Relaxed structures: Tl2Se

In Tl2Se, every Se atom was replaced by S or Te. Each began in the structure of Tl2Se, and the atoms and the lattice relaxed within its symmetry.

Tl2Se (P-3m1), relaxed in optB86b-vdW (VASP):
{"group": "P-3m1", "cell": {"a": 4.485, "c": 5.534}, "sites": [["Se", "1a", 0, 0, 0], ["Tl", "2d", "1/3", "2/3", 0.291]]}

Tl2Se (P-3m1), relaxed in r2SCAN+SOC (our DFT code):
{"group": "P-3m1", "cell": {"a": 4.44, "c": 5.716}, "sites": [["Se", "1a", 0, 0, 0], ["Tl", "2d", "1/3", "2/3", 0.2852]]}

Tl2Se (P-3m1), relaxed in r2SCAN-L (VASP):
{"group": "P-3m1", "cell": {"a": 4.465, "c": 5.956}, "sites": [["Se", "1a", 0, 0, 0], ["Tl", "2d", "1/3", "2/3", 0.2782]]}

Tl2S (P-3m1), relaxed in optB86b-vdW (VASP) (doubtful: it relaxed to a cell whose proportions differ from the given one's by over 8%):
{"group": "P-3m1", "cell": {"a": 4.234, "c": 5.875}, "sites": [["S", "1a", 0, 0, 0], ["Tl", "2d", "1/3", "2/3", 0.2759]]}

Tl2S (P-3m1), relaxed in r2SCAN+SOC (our DFT code):
{"group": "P-3m1", "cell": {"a": 4.17, "c": 6.215}, "sites": [["S", "1a", 0, 0, 0], ["Tl", "2d", "1/3", "2/3", 0.266]]}

Tl2S (P-3m1), relaxed in r2SCAN-L (VASP):
{"group": "P-3m1", "cell": {"a": 4.179, "c": 6.531}, "sites": [["S", "1a", 0, 0, 0], ["Tl", "2d", "1/3", "2/3", 0.257]]}

Tl2Te (P-3m1), relaxed in optB86b-vdW (VASP):
{"group": "P-3m1", "cell": {"a": 4.843, "c": 5.174}, "sites": [["Te", "1a", 0, 0, 0], ["Tl", "2d", "1/3", "2/3", 0.3157]]}

Tl2Te (P-3m1), relaxed in r2SCAN+SOC (our DFT code):
{"group": "P-3m1", "cell": {"a": 4.796, "c": 5.369}, "sites": [["Te", "1a", 0, 0, 0], ["Tl", "2d", "1/3", "2/3", 0.309]]}

Tl2Te (P-3m1), relaxed in r2SCAN-L (VASP):
{"group": "P-3m1", "cell": {"a": 4.879, "c": 5.429}, "sites": [["Te", "1a", 0, 0, 0], ["Tl", "2d", "1/3", "2/3", 0.3056]]}

Tl2S (P-3m1), held on the lattice of Tl2Se, relaxed in optB86b-vdW (VASP):
{"group": "P-3m1", "cell": {"a": 4.485, "c": 5.535}, "sites": [["S", "1a", 0, 0, 0], ["Tl", "2d", "1/3", "2/3", 0.2743]]}

Tl2S (P-3m1), held on the lattice of Tl2Se, relaxed in r2SCAN+SOC (our DFT code):
{"group": "P-3m1", "cell": {"a": 4.439, "c": 5.718}, "sites": [["S", "1a", 0, 0, 0], ["Tl", "2d", "1/3", "2/3", 0.2687]]}

Tl2S (P-3m1), held on the lattice of Tl2Se, relaxed in r2SCAN-L (VASP):
{"group": "P-3m1", "cell": {"a": 4.466, "c": 5.954}, "sites": [["S", "1a", 0, 0, 0], ["Tl", "2d", "1/3", "2/3", 0.2606]]}
